Relaxed structures: Nb3Si

In Nb3Si, one Nb atom in 24 was replaced by Mg or Pt. All runs used one cell of 32 atoms, in which the atoms and the lattice relaxed.

Mg substituting for Nb in Nb3Si (Pm-3n), 1 in 24, relaxed in r2SCAN:
{"group": "I-4m2", "cell": {"a": 10.186, "c": 10.257}, "sites": [["Mg", "2a", 0, 0, 0], ["Nb", "2b", 0, 0, 0.5], ["Nb", "2c", 0, 0.5, 0.25], ["Nb", "2d", 0, 0.5, 0.75], ["Nb", "4e", 0, 0, 0.259], ["Nb", "4f", 0, 0.5, 0.5011], ["Nb", "16j", 0.1233, 0.2506, 0.1283], ["Nb", "16j", 0.1268, 0.2512, 0.6232], ["Si", "8i", 0, 0.2528, 0.3756], ["Si", "8i", 0, 0.2552, 0.8681]]}

Mg substituting for Nb in Nb3Si (Pm-3n), 1 in 24, relaxed in PBEsol:
{"group": "I-4m2", "cell": {"a": 10.112, "c": 10.181}, "sites": [["Mg", "2a", 0, 0, 0], ["Nb", "2b", 0, 0, 0.5], ["Nb", "2c", 0, 0.5, 0.25], ["Nb", "2d", 0, 0.5, 0.75], ["Nb", "4e", 0, 0, 0.2589], ["Nb", "4f", 0, 0.5, 0.5011], ["Nb", "16j", 0.1233, 0.2505, 0.1279], ["Nb", "16j", 0.1265, 0.2512, 0.6234], ["Si", "8i", 0, 0.2525, 0.3756], ["Si", "8i", 0, 0.2551, 0.8685]]}

Mg substituting for Nb in Nb3Si (Pm-3n), 1 in 24, relaxed in r2SCAN+rVV10:
{"group": "I-4m2", "cell": {"a": 10.162, "c": 10.234}, "sites": [["Mg", "2a", 0, 0, 0], ["Nb", "2b", 0, 0, 0.5], ["Nb", "2c", 0, 0.5, 0.25], ["Nb", "2d", 0, 0.5, 0.75], ["Nb", "4e", 0, 0, 0.2588], ["Nb", "4f", 0, 0.5, 0.5012], ["Nb", "16j", 0.1232, 0.2505, 0.1283], ["Nb", "16j", 0.1268, 0.2512, 0.6232], ["Si", "8i", 0, 0.2528, 0.3756], ["Si", "8i", 0, 0.255, 0.8683]]}

Mg substituting for Nb in Nb3Si (Pm-3n), 1 in 24, relaxed in HSE06:
{"group": "I-4m2", "cell": {"a": 10.149, "c": 10.234}, "sites": [["Mg", "2a", 0, 0, 0], ["Nb", "2b", 0, 0, 0.5], ["Nb", "2c", 0, 0.5, 0.25], ["Nb", "2d", 0, 0.5, 0.75], ["Nb", "4e", 0, 0, 0.2602], ["Nb", "4f", 0, 0.5, 0.5012], ["Nb", "16j", 0.1232, 0.2506, 0.1298], ["Nb", "16j", 0.1275, 0.2515, 0.6221], ["Si", "8i", 0, 0.2538, 0.3753], ["Si", "8i", 0, 0.2562, 0.8663]]}

Mg substituting for Nb in Nb3Si (Pm-3n), 1 in 24, relaxed in HISS:
{"group": "I-4m2", "cell": {"a": 10.145, "c": 10.213}, "sites": [["Mg", "2a", 0, 0, 0], ["Nb", "2b", 0, 0, 0.5], ["Nb", "2c", 0, 0.5, 0.25], ["Nb", "2d", 0, 0.5, 0.75], ["Nb", "4e", 0, 0, 0.2601], ["Nb", "4f", 0, 0.5, 0.5008], ["Nb", "16j", 0.1239, 0.2509, 0.1298], ["Nb", "16j", 0.1278, 0.2512, 0.6221], ["Si", "8i", 0, 0.254, 0.3748], ["Si", "8i", 0, 0.2567, 0.866]]}

Pt substituting for Nb in Nb3Si (Pm-3n), 1 in 24, relaxed in r2SCAN:
{"group": "I-4m2", "cell": {"a": 10.157, "c": 10.209}, "sites": [["Nb", "2b", 0, 0, 0.5], ["Nb", "2c", 0, 0.5, 0.25], ["Nb", "2d", 0, 0.5, 0.75], ["Nb", "4e", 0, 0, 0.2534], ["Nb", "4f", 0, 0.5, 0.5012], ["Nb", "16j", 0.1237, 0.2494, 0.1244], ["Nb", "16j", 0.1267, 0.2498, 0.6252], ["Pt", "2a", 0, 0, 0], ["Si", "8i", 0, 0.251, 0.3742], ["Si", "8i", 0, 0.2551, 0.8698]]}

Pt substituting for Nb in Nb3Si (Pm-3n), 1 in 24, relaxed in PBEsol:
{"group": "I-4m2", "cell": {"a": 10.086, "c": 10.139}, "sites": [["Nb", "2b", 0, 0, 0.5], ["Nb", "2c", 0, 0.5, 0.25], ["Nb", "2d", 0, 0.5, 0.75], ["Nb", "4e", 0, 0, 0.2538], ["Nb", "4f", 0, 0.5, 0.5011], ["Nb", "16j", 0.1236, 0.2491, 0.1241], ["Nb", "16j", 0.1264, 0.2498, 0.6252], ["Pt", "2a", 0, 0, 0], ["Si", "8i", 0, 0.2511, 0.3743], ["Si", "8i", 0, 0.2548, 0.8702]]}

Pt substituting for Nb in Nb3Si (Pm-3n), 1 in 24, relaxed in r2SCAN+rVV10:
{"group": "I-4m2", "cell": {"a": 10.133, "c": 10.185}, "sites": [["Nb", "2b", 0, 0, 0.5], ["Nb", "2c", 0, 0.5, 0.25], ["Nb", "2d", 0, 0.5, 0.75], ["Nb", "4e", 0, 0, 0.2534], ["Nb", "4f", 0, 0.5, 0.5014], ["Nb", "16j", 0.1236, 0.2494, 0.1244], ["Nb", "16j", 0.1268, 0.2498, 0.6251], ["Pt", "2a", 0, 0, 0], ["Si", "8i", 0, 0.251, 0.3743], ["Si", "8i", 0, 0.2548, 0.87]]}

Pt substituting for Nb in Nb3Si (Pm-3n), 1 in 24, relaxed in HSE06:
{"group": "I-4m2", "cell": {"a": 10.126, "c": 10.162}, "sites": [["Nb", "2b", 0, 0, 0.5], ["Nb", "2c", 0, 0.5, 0.25], ["Nb", "2d", 0, 0.5, 0.75], ["Nb", "4e", 0, 0, 0.2539], ["Nb", "4f", 0, 0.5, 0.5017], ["Nb", "16j", 0.1241, 0.2498, 0.1249], ["Nb", "16j", 0.1279, 0.2497, 0.6249], ["Pt", "2a", 0, 0, 0], ["Si", "8i", 0, 0.2513, 0.374], ["Si", "8i", 0, 0.2551, 0.8692]]}

Pt substituting for Nb in Nb3Si (Pm-3n), 1 in 24, relaxed in HISS:
{"group": "I-4m2", "cell": {"a": 10.118, "c": 10.143}, "sites": [["Nb", "2b", 0, 0, 0.5], ["Nb", "2c", 0, 0.5, 0.25], ["Nb", "2d", 0, 0.5, 0.75], ["Nb", "4e", 0, 0, 0.2534], ["Nb", "4f", 0, 0.5, 0.5014], ["Nb", "16j", 0.1246, 0.2499, 0.1251], ["Nb", "16j", 0.1283, 0.2498, 0.6248], ["Pt", "2a", 0, 0, 0], ["Si", "8i", 0, 0.251, 0.3737], ["Si", "8i", 0, 0.2552, 0.8689]]}
